Relaxed structures: WCrO4

Shear strain was applied to WCrO4 between [001] and [010]. The strain is the decrease of the right angle between them, in hundredths of a radian. Indices refer to the conventional cell of the ordered crystal (Cmmm). On the tetragonal axes of the simpler crystal in which Cr and W aren't told apart, [001] is of the type <001> and [010] is of the type <110>. Only the atoms relaxed in the strained cells.

WCrO4 (Immm), +1.5% shear strain between [001] and [010], spin-polarized, relaxed in PBE (VASP):
{"group": "C2/m", "cell": {"a": 6.801, "b": 6.569, "c": 2.88, "beta": 90.86}, "sites": [["Cr", "2b", 0, 0.5, 0], ["O", "4h", 0, 0.2938, 0.5], ["O", "4i", 0.2077, 0, 0.0057], ["W", "2c", 0, 0, 0.5]]}

WCrO4 (Immm), +3% shear strain between [001] and [010], spin-polarized, relaxed in PBE (VASP):
{"group": "C2/m", "cell": {"a": 6.802, "b": 6.569, "c": 2.88, "beta": 91.72}, "sites": [["Cr", "2b", 0, 0.5, 0], ["O", "4h", 0, 0.2937, 0.5], ["O", "4i", 0.2077, 0, 0.0115], ["W", "2c", 0, 0, 0.5]]}

WCrO4 (Immm), +4.5% shear strain between [001] and [010], spin-polarized, relaxed in PBE (VASP):
{"group": "C2/m", "cell": {"a": 8.714, "b": 6.569, "c": 5.761, "beta": 128.75}, "sites": [["Cr", "2b", 0, 0.5, 0], ["Cr", "2d", 0, 0.5, 0.5], ["O", "4i", 0.2077, 0, 0.6991], ["O", "4i", 0.2078, 0, 0.1991], ["O", "8j", 0.0001, 0.2937, 0.2501], ["W", "4i", 0, 0, 0.2499]]}
